Relaxed structures: InAlSb2

In InAlSb2, every Sb atom was replaced by N, P or Bi. Each began in the structure of InAlSb2, and the atoms and the lattice relaxed within its symmetry.

InAlBi2 (P3m1), relaxed in PBE (VASP):
{"group": "P3m1", "cell": {"a": 4.681, "c": 7.709}, "sites": [["Al", "1a", 0, 0, 0.486], ["Bi", "1a", 0, 0, 0.8485], ["Bi", "1b", "1/3", "2/3", 0.3751], ["In", "1b", "1/3", "2/3", 0.9904]]}

InAlBi2 (P3m1), held on the lattice of InAlSb2, relaxed in PBE (VASP):
{"group": "P3m1", "cell": {"a": 4.531, "c": 7.467}, "sites": [["Al", "1b", "1/3", "2/3", 0.5155], ["Bi", "1b", "1/3", "2/3", 0.1531], ["Bi", "1c", "2/3", "1/3", 0.6238], ["In", "1c", "2/3", "1/3", 0.0076]]}
